Relaxed structures: MgAu6

In MgAu6, one Au atom in 24 (8-fold site) was replaced by Li, Ag or In. All runs used one cell of 28 atoms, in which the atoms and the lattice relaxed.

MgAu6 (P4/mmm), relaxed in r2SCAN:
{"group": "P4/mmm", "cell": {"a": 4.011, "c": 8.165}, "sites": [["Au", "1b", 0, 0, 0.5], ["Au", "1c", 0.5, 0.5, 0], ["Au", "4i", 0, 0.5, 0.2568], ["Mg", "1a", 0, 0, 0]]}

MgAu6 (P4/mmm), relaxed in PBEsol:
{"group": "P4/mmm", "cell": {"a": 3.973, "c": 8.111}, "sites": [["Au", "1b", 0, 0, 0.5], ["Au", "1c", 0.5, 0.5, 0], ["Au", "4i", 0, 0.5, 0.2577], ["Mg", "1a", 0, 0, 0]]}

MgAu6 (P4/mmm), relaxed in HSE06:
{"group": "P4/mmm", "cell": {"a": 4.031, "c": 8.157}, "sites": [["Au", "1b", 0, 0, 0.5], ["Au", "1c", 0.5, 0.5, 0], ["Au", "4i", 0, 0.5, 0.2562], ["Mg", "1a", 0, 0, 0]]}

MgAu6 (P4/mmm), relaxed in HISS:
{"group": "P4/mmm", "cell": {"a": 4.029, "c": 8.145}, "sites": [["Au", "1b", 0, 0, 0.5], ["Au", "1c", 0.5, 0.5, 0], ["Au", "4i", 0, 0.5, 0.2563], ["Mg", "1a", 0, 0, 0]]}

Li substituting for Au (8-fold site) in MgAu6 (P4/mmm), 1 in 24, relaxed in r2SCAN:
{"group": "I4/mmm", "cell": {"a": 8.001, "c": 16.294}, "sites": [["Au", "2b", 0, 0, 0.5], ["Au", "4c", 0, 0.5, 0], ["Au", "8f", 0.25, 0.25, 0.25], ["Au", "16n", 0, 0.2461, 0.1191], ["Au", "16n", 0, 0.2513, 0.3778], ["Li", "2a", 0, 0, 0], ["Mg", "4d", 0, 0.5, 0.25], ["Mg", "4e", 0, 0, 0.2494]]}

Li substituting for Au (8-fold site) in MgAu6 (P4/mmm), 1 in 24, relaxed in PBEsol:
{"group": "I4/mmm", "cell": {"a": 7.924, "c": 16.2}, "sites": [["Au", "2b", 0, 0, 0.5], ["Au", "4c", 0, 0.5, 0], ["Au", "8f", 0.25, 0.25, 0.25], ["Au", "16n", 0, 0.2467, 0.1193], ["Au", "16n", 0, 0.2511, 0.3785], ["Li", "2a", 0, 0, 0], ["Mg", "4d", 0, 0.5, 0.25], ["Mg", "4e", 0, 0, 0.2496]]}

Li substituting for Au (8-fold site) in MgAu6 (P4/mmm), 1 in 24, relaxed in HSE06:
{"group": "I4/mmm", "cell": {"a": 8.03, "c": 16.326}, "sites": [["Au", "2b", 0, 0, 0.5], ["Au", "4c", 0, 0.5, 0], ["Au", "8f", 0.25, 0.25, 0.25], ["Au", "16n", 0, 0.2466, 0.12], ["Au", "16n", 0, 0.2511, 0.3778], ["Li", "2a", 0, 0, 0], ["Mg", "4d", 0, 0.5, 0.25], ["Mg", "4e", 0, 0, 0.2497]]}

Ag substituting for Au (8-fold site) in MgAu6 (P4/mmm), 1 in 24, relaxed in r2SCAN:
{"group": "I4/mmm", "cell": {"a": 8.013, "c": 16.368}, "sites": [["Ag", "2a", 0, 0, 0], ["Au", "2b", 0, 0, 0.5], ["Au", "4c", 0, 0.5, 0], ["Au", "8f", 0.25, 0.25, 0.25], ["Au", "16n", 0, 0.2496, 0.1216], ["Au", "16n", 0, 0.2502, 0.3783], ["Mg", "4d", 0, 0.5, 0.25], ["Mg", "4e", 0, 0, 0.2499]]}

Ag substituting for Au (8-fold site) in MgAu6 (P4/mmm), 1 in 24, relaxed in PBEsol:
{"group": "I4/mmm", "cell": {"a": 7.938, "c": 16.26}, "sites": [["Ag", "2a", 0, 0, 0], ["Au", "2b", 0, 0, 0.5], ["Au", "4c", 0, 0.5, 0], ["Au", "8f", 0.25, 0.25, 0.25], ["Au", "16n", 0, 0.2496, 0.1212], ["Au", "16n", 0, 0.2502, 0.3788], ["Mg", "4d", 0, 0.5, 0.25], ["Mg", "4e", 0, 0, 0.2499]]}

Ag substituting for Au (8-fold site) in MgAu6 (P4/mmm), 1 in 24, relaxed in HSE06:
{"group": "I4/mmm", "cell": {"a": 8.045, "c": 16.391}, "sites": [["Ag", "2a", 0, 0, 0], ["Au", "2b", 0, 0, 0.5], ["Au", "4c", 0, 0.5, 0], ["Au", "8f", 0.25, 0.25, 0.25], ["Au", "16n", 0, 0.2499, 0.1223], ["Au", "16n", 0, 0.2501, 0.3781], ["Mg", "4d", 0, 0.5, 0.25], ["Mg", "4e", 0, 0, 0.25]]}

In substituting for Au (8-fold site) in MgAu6 (P4/mmm), 1 in 24, relaxed in r2SCAN:
{"group": "I4/mmm", "cell": {"a": 8.009, "c": 16.471}, "sites": [["Au", "2b", 0, 0, 0.5], ["Au", "4c", 0, 0.5, 0], ["Au", "8f", 0.25, 0.25, 0.25], ["Au", "16n", 0, 0.2495, 0.3779], ["Au", "16n", 0, 0.2511, 0.1222], ["In", "2a", 0, 0, 0], ["Mg", "4d", 0, 0.5, 0.25], ["Mg", "4e", 0, 0, 0.251]]}

In substituting for Au (8-fold site) in MgAu6 (P4/mmm), 1 in 24, relaxed in PBEsol:
{"group": "I4/mmm", "cell": {"a": 7.932, "c": 16.376}, "sites": [["Au", "2b", 0, 0, 0.5], ["Au", "4c", 0, 0.5, 0], ["Au", "8f", 0.25, 0.25, 0.25], ["Au", "16n", 0, 0.2495, 0.3786], ["Au", "16n", 0, 0.2513, 0.1222], ["In", "2a", 0, 0, 0], ["Mg", "4d", 0, 0.5, 0.25], ["Mg", "4e", 0, 0, 0.2511]]}

In substituting for Au (8-fold site) in MgAu6 (P4/mmm), 1 in 24, relaxed in HSE06:
{"group": "I4/mmm", "cell": {"a": 8.025, "c": 16.534}, "sites": [["Au", "2b", 0, 0, 0.5], ["Au", "4c", 0, 0.5, 0], ["Au", "8f", 0.25, 0.25, 0.25], ["Au", "16n", 0, 0.2495, 0.3776], ["Au", "16n", 0, 0.2511, 0.1227], ["In", "2a", 0, 0, 0], ["Mg", "4d", 0, 0.5, 0.25], ["Mg", "4e", 0, 0, 0.2512]]}

In substituting for Au (8-fold site) in MgAu6 (P4/mmm), 1 in 24, relaxed in HISS:
{"group": "I4/mmm", "cell": {"a": 8.016, "c": 16.512}, "sites": [["Au", "2b", 0, 0, 0.5], ["Au", "4c", 0, 0.5, 0], ["Au", "8f", 0.25, 0.25, 0.25], ["Au", "16n", 0, 0.2496, 0.3776], ["Au", "16n", 0, 0.2509, 0.1225], ["In", "2a", 0, 0, 0], ["Mg", "4d", 0, 0.5, 0.25], ["Mg", "4e", 0, 0, 0.2513]]}
